Orthorhombic Ti3Rh6In2Sn from first principles

This crystal was modelled from TiRh2Sn (I4/mmm) by replacing 66.7% of the Sn by Ge in an ordered pattern, then replacing Ge by In.

We optimised the atoms and lattice with plane-wave r2SCAN in our DFT code, keeping the symmetry. For comparison we relaxed it with the hybrid HSE06 (our DFT code) and PBEsol (our DFT code).

Computing times, on virtual CPUs of a shared AMD EPYC server
Method | k-points | One run
r2SCAN (our DFT code) | 8×8×8 | 72 s on 2 CPUs
r2SCAN (VASP) | 8×8×8 | not given
PBEsol (our DFT code) | 8×8×8 | 1.7 min on 1 CPU
r2SCAN+SOC (our DFT code) | 8×8×8 | 4.2 min on 6 CPUs
HSE06 (our DFT code) | 8×8×8 | 4.2 min on 16 CPUs
One run is the wall time to compute the 12-atom cell from scratch, at fixed geometry with those k-points, plus any analysis of its bands, orbitals and charges, which differs between methods.

HSE06 tends to make a metal's bands too wide and its moments too large, so a GGA is often nearer to measurement. The density of states is a broadened average over interpolated bands, and can be 20% or more from the value at the Fermi level itself.

Property | Method and value
Formation energy (eV/atom) | r2SCAN gives −0.784, HSE06 gives −0.945, PBEsol gives −0.723
Volume per atom (Å³) | r2SCAN gives 15.49, HSE06 gives 15.33, PBEsol gives 15.23
Bulk modulus (GPa) | PBEsol gives 202
Density of states within 0.4 eV of E_F (states/eV per atom) | r2SCAN gives 0.41, HSE06 gives 0.28, PBEsol gives 0.45
Shear modulus (GPa) | PBEsol gives 82
Debye temperature from elasticity (K) | PBEsol gives 384

It has no band gap in r2SCAN, and the states at the Fermi level are mainly Rh d and Ti d. It has none in HSE06 either.

At 0 K, PBEsol finds no imaginary vibration at the zone centre.

The crystal is orthorhombic (Immm). Its primitive cell in extended XYZ format, in Å:
12
Lattice="0 -4.1936 0 0 0 7.0511 -6.2858 -2.0968 3.5256" pbc="T T T"
Ti -0.035 -4.194 7.051
Ti -2.06 -2.097 3.526
Ti -4.191 -4.194 7.051
Rh -6.285 -4.194 5.27
Rh -2.096 -4.194 5.27
Rh -4.191 -2.097 8.865
Rh -4.191 -2.097 5.237
Rh -6.285 -4.194 8.833
Rh -2.096 -4.194 1.782
In -6.256 -2.097 7.051
In -2.125 -2.097 7.051
Sn -4.191 -4.194 3.526